Relaxed structures: GaAlBP3

In GaAlBP3, a fraction x of the P atoms was replaced by Sb. Every composition used one cell of 12 atoms with 6 of these sites, and the atoms and the lattice relaxed.

GaAlBP3 (Imm2), relaxed in LDA (CP2K):
{"group": "Imm2", "cell": {"a": 3.561, "b": 3.581, "c": 15.783}, "sites": [["Al", "2a", 0, 0, 0.6599], ["B", "2a", 0, 0, 0.9993], ["Ga", "2a", 0, 0, 0.3414], ["P", "2b", 0, 0.5, 0.0664], ["P", "2b", 0, 0.5, 0.4325], ["P", "2b", 0, 0.5, 0.7506]]}

GaAlBSbP2 (C2), relaxed in PBEsol (our DFT code):
{"group": "C2", "cell": {"a": 5.294, "b": 16.539, "c": 5.305, "beta": 90.72}, "sites": [["Al", "4c", 0.2052, 0.09, 0.7452], ["B", "4c", 0.2354, 0.2557, 0.2769], ["Ga", "4c", 0.2377, 0.9023, 0.2247], ["P", "2a", 0, 0.3159, 0], ["P", "2a", 0, 0.9967, 0], ["P", "2b", 0, 0.1899, 0.5], ["P", "2b", 0, 0.821, 0.5], ["Sb", "2a", 0, 0.6837, 0], ["Sb", "2b", 0, 0.4967, 0.5]]}

GaAlBSbP2 (C2), relaxed in LDA (CP2K):
{"group": "C2", "cell": {"a": 5.266, "b": 16.393, "c": 5.272, "beta": 90.71}, "sites": [["Al", "4c", 0.2077, 0.0898, 0.745], ["B", "4c", 0.2349, 0.2556, 0.2765], ["Ga", "4c", 0.2372, 0.9027, 0.2249], ["P", "2a", 0, 0.3164, 0], ["P", "2a", 0, 0.9974, 0], ["P", "2b", 0, 0.1892, 0.5], ["P", "2b", 0, 0.8211, 0.5], ["Sb", "2a", 0, 0.6831, 0], ["Sb", "2b", 0, 0.4967, 0.5]]}

Ga2Al2B2Sb3P3 (C2), relaxed in PBEsol (our DFT code):
{"group": "C2", "cell": {"a": 5.411, "b": 16.733, "c": 5.457, "beta": 90.22}, "sites": [["Al", "4c", 0.2087, 0.0904, 0.7561], ["B", "4c", 0.2489, 0.7509, 0.6998], ["Ga", "4c", 0.2162, 0.9083, 0.2454], ["P", "2a", 0, 0.9981, 0], ["P", "2b", 0, 0.1844, 0.5], ["P", "2b", 0, 0.8178, 0.5], ["Sb", "2a", 0, 0.3172, 0], ["Sb", "2a", 0, 0.6832, 0], ["Sb", "2b", 0, 0.5002, 0.5]]}

Ga2Al2B2Sb3P3 (C2), relaxed in LDA (CP2K):
{"group": "C2", "cell": {"a": 5.379, "b": 16.597, "c": 5.419, "beta": 90.24}, "sites": [["Al", "4c", 0.211, 0.5902, 0.2557], ["B", "4c", 0.2493, 0.2508, 0.2007], ["Ga", "4c", 0.2165, 0.4086, 0.7452], ["P", "2a", 0, 0.318, 0], ["P", "2a", 0, 0.6837, 0], ["P", "2b", 0, 0.4987, 0.5], ["Sb", "2a", 0, 0.0001, 0], ["Sb", "2b", 0, 0.1825, 0.5], ["Sb", "2b", 0, 0.8179, 0.5]]}

Ga2Al2B2Sb5P (C2), relaxed in PBEsol (our DFT code):
{"group": "C2", "cell": {"a": 5.652, "b": 17.529, "c": 5.66, "beta": 90.66}, "sites": [["Al", "4c", 0.2458, 0.0895, 0.766], ["B", "4c", 0.2259, 0.7566, 0.7261], ["Ga", "4c", 0.2346, 0.9024, 0.2768], ["P", "2b", 0, 0.8172, 0.5], ["Sb", "2a", 0, 0.3219, 0], ["Sb", "2a", 0, 0.6878, 0], ["Sb", "2a", 0, 0.9914, 0], ["Sb", "2b", 0, 0.1845, 0.5], ["Sb", "2b", 0, 0.5002, 0.5]]}

Ga2Al2B2Sb5P (C2), relaxed in LDA (CP2K):
{"group": "C2", "cell": {"a": 5.616, "b": 17.356, "c": 5.622, "beta": 90.63}, "sites": [["Al", "4c", 0.2468, 0.0894, 0.7649], ["B", "4c", 0.2263, 0.7564, 0.7265], ["Ga", "4c", 0.2343, 0.9028, 0.2756], ["P", "2b", 0, 0.8174, 0.5], ["Sb", "2a", 0, 0.3223, 0], ["Sb", "2a", 0, 0.687, 0], ["Sb", "2a", 0, 0.9923, 0], ["Sb", "2b", 0, 0.1837, 0.5], ["Sb", "2b", 0, 0.5, 0.5]]}
